Relaxed structures: Mg3Sc4Ru

One point defect at a time was put into Mg3Sc4Ru: H interstitial; Ar interstitial. The perfect cell has 32 atoms. Its lattice was held, and the atoms relaxed.

Mg3Sc4Ru (P4/mmm), relaxed in PBEsol:
{"group": "P4/mmm", "cell": {"a": 3.217, "c": 16.407}, "sites": [["Mg", "1c", 0.5, 0.5, 0], ["Mg", "2h", 0.5, 0.5, 0.267], ["Ru", "1d", 0.5, 0.5, 0.5], ["Sc", "2g", 0, 0, 0.1345], ["Sc", "2g", 0, 0, 0.408]]}

A neutral H interstitial in Mg3Sc4Ru (P4/mmm), 32-atom cell, relaxed in r2SCAN:
{"group": "I4mm", "cell": {"a": 6.499, "c": 33.018}, "sites": [["H", "2a", 0, 0, 0.1761], ["Mg", "2a", 0, 0, 0.1063], ["Mg", "2a", 0, 0, 0.2445], ["Mg", "2a", 0, 0, 0.3764], ["Mg", "2a", 0, 0, 0.609], ["Mg", "2a", 0, 0, 0.7419], ["Mg", "2a", 0, 0, 0.8763], ["Mg", "4b", 0, 0.5, 0.1087], ["Mg", "4b", 0, 0.5, 0.2422], ["Mg", "4b", 0, 0.5, 0.3763], ["Ru", "2a", 0, 0, 0.4922], ["Ru", "2a", 0, 0, 0.9927], ["Ru", "4b", 0, 0.5, 0.4924], ["Sc", "8c", 0.2488, 0.2488, 0.1746], ["Sc", "8c", 0.2491, 0.2491, 0.5383], ["Sc", "8c", 0.2491, 0.2491, 0.8101], ["Sc", "8c", 0.2497, 0.2497, 0.9466]]}

A neutral H interstitial in Mg3Sc4Ru (P4/mmm), 32-atom cell, relaxed in PBEsol:
{"group": "I4mm", "cell": {"a": 6.434, "c": 32.813}, "sites": [["H", "2a", 0, 0, 0.1763], ["Mg", "2a", 0, 0, 0.1065], ["Mg", "2a", 0, 0, 0.2446], ["Mg", "2a", 0, 0, 0.376], ["Mg", "2a", 0, 0, 0.6095], ["Mg", "2a", 0, 0, 0.7419], ["Mg", "2a", 0, 0, 0.8759], ["Mg", "4b", 0, 0.5, 0.1091], ["Mg", "4b", 0, 0.5, 0.2422], ["Mg", "4b", 0, 0.5, 0.3759], ["Ru", "2a", 0, 0, 0.4922], ["Ru", "2a", 0, 0, 0.9927], ["Ru", "4b", 0, 0.5, 0.4924], ["Sc", "8c", 0.2485, 0.2485, 0.175], ["Sc", "8c", 0.249, 0.249, 0.8097], ["Sc", "8c", 0.2491, 0.2491, 0.5384], ["Sc", "8c", 0.2497, 0.2497, 0.9464]]}

A neutral Ar interstitial in Mg3Sc4Ru (P4/mmm), 32-atom cell, relaxed in r2SCAN:
{"group": "I4mm", "cell": {"a": 6.499, "c": 33.018}, "sites": [["Ar", "2a", 0, 0, 0.8592], ["Mg", "8c", 0.2174, 0.2174, 0.3701], ["Mg", "8c", 0.2473, 0.2473, 0.1329], ["Mg", "8c", 0.2497, 0.2497, 0.5052], ["Ru", "8c", 0.2494, 0.2494, 0.2444], ["Sc", "2a", 0, 0, 0.0694], ["Sc", "2a", 0, 0, 0.2], ["Sc", "2a", 0, 0, 0.2921], ["Sc", "2a", 0, 0, 0.4417], ["Sc", "2a", 0, 0, 0.5707], ["Sc", "2a", 0, 0, 0.696], ["Sc", "2a", 0, 0, 0.7833], ["Sc", "2a", 0, 0, 0.9423], ["Sc", "4b", 0, 0.5, 0.0699], ["Sc", "4b", 0, 0.5, 0.1995], ["Sc", "4b", 0, 0.5, 0.2918], ["Sc", "4b", 0, 0.5, 0.4385]]}

A neutral Ar interstitial in Mg3Sc4Ru (P4/mmm), 32-atom cell, relaxed in PBEsol:
{"group": "I4mm", "cell": {"a": 6.434, "c": 32.813}, "sites": [["Ar", "2a", 0, 0, 0.8603], ["Mg", "8c", 0.2175, 0.2175, 0.3702], ["Mg", "8c", 0.2477, 0.2477, 0.1324], ["Mg", "8c", 0.2495, 0.2495, 0.505], ["Ru", "8c", 0.2492, 0.2492, 0.2446], ["Sc", "2a", 0, 0, 0.069], ["Sc", "2a", 0, 0, 0.2], ["Sc", "2a", 0, 0, 0.2923], ["Sc", "2a", 0, 0, 0.4414], ["Sc", "2a", 0, 0, 0.5701], ["Sc", "2a", 0, 0, 0.6965], ["Sc", "2a", 0, 0, 0.7842], ["Sc", "2a", 0, 0, 0.9422], ["Sc", "4b", 0, 0.5, 0.0694], ["Sc", "4b", 0, 0.5, 0.1997], ["Sc", "4b", 0, 0.5, 0.2922], ["Sc", "4b", 0, 0.5, 0.4385]]}
